Magnetic moments of Ca2Mn2Ga (C2/c)

The starting structure is that of Ca2Pd2Ga (C2/c), with Pd replaced by Mn.

VASP relaxed the atoms and the lattice in PBE, with PBE PAW potentials (Ca_pv, Mn_pv, Ga_d), a 520 eV cutoff, Gaussian smearing of 0.1 eV and 5×5×4 k-points along the computed cell's own vectors. The spins are collinear and spin–orbit coupling is left out, so no moment has an orbital part. An atom's moment is the part within a sphere round it, so the atoms' moments needn't add up to the cell's. In a test, such moments on V to Ni lay typically 0.2 to 0.4 μB from measured ordered moments. In a test, a search of spin orders like the one below ended with antiparallel spins for three in four known antiferromagnets, and with parallel ones for seven in eight ferromagnets.

Computing times, on virtual CPUs of a shared server
Method | k-points | Work | Runs | Total CPU time
PBE (VASP) | 5×5×4 | 1 cell of 10 atoms, relaxed | 10 | 9 h
A total includes any relaxation, mostly from another method's geometry, and further runs for band edges, spin states, other properties or references, whose cells and meshes can differ.

The PBE formation energy is against the pure elements, each relaxed by the same method, and has no fitted corrections. In a test on known compounds, such values lay typically 0.05 eV per atom from measured enthalpies, and over 0.18 in one case of ten.

Property | Method and value
Net spin moment of the 10-atom cell | PBE gives 0.00 μB
Formation energy | PBE gives 0.125 eV/atom
Volume | PBE gives 22.81 Å³ per atom

In PBE the state given has antiparallel spins that cancel, and no gap or one of under 0.1 eV. Its spins started with sizes of 4 μB on Mn. The crystal was first relaxed from a start with parallel spins, and two other patterns of signs were then tried at that geometry. The lower lay 34 meV per atom of Mn below the first state, so it was relaxed in its turn and is the one given. The first had parallel spins, with a net moment of 13.90 μB for this cell. An order that wasn't tried may lie lower. The relaxation kept the symmetry of the atoms and their starting spins. Any distortions of under 0.02 Å were then averaged out.

As the formation energy is positive, the crystal is unstable against its elements in this method.

The crystal is monoclinic (C2/c). Its 10-atom cell in JSON:
{"lattice_angstrom": [[4.9051, -3.0022, -0.0238], [4.9051, 3.0022, -0.0238], [-1.7636, 0.0, 7.7541]], "species": ["Ca", "Ca", "Ca", "Ca", "Mn", "Mn", "Mn", "Mn", "Ga", "Ga"], "fractional": [[0.2232, 0.474, 0.3499], [0.526, 0.7768, 0.1501], [0.7768, 0.526, 0.6501], [0.474, 0.2232, 0.8499], [0.9941, 0.2626, 0.9958], [0.7374, 0.0059, 0.5042], [0.0059, 0.7374, 0.0042], [0.2626, 0.9941, 0.4958], [0.8557, 0.1443, 0.25], [0.1443, 0.8557, 0.75]]}

Spin moments in μB, in the same order of atoms:
PBE: 0.00 0.00 0.00 0.00 3.54 3.54 −3.54 −3.54 −0.04 0.04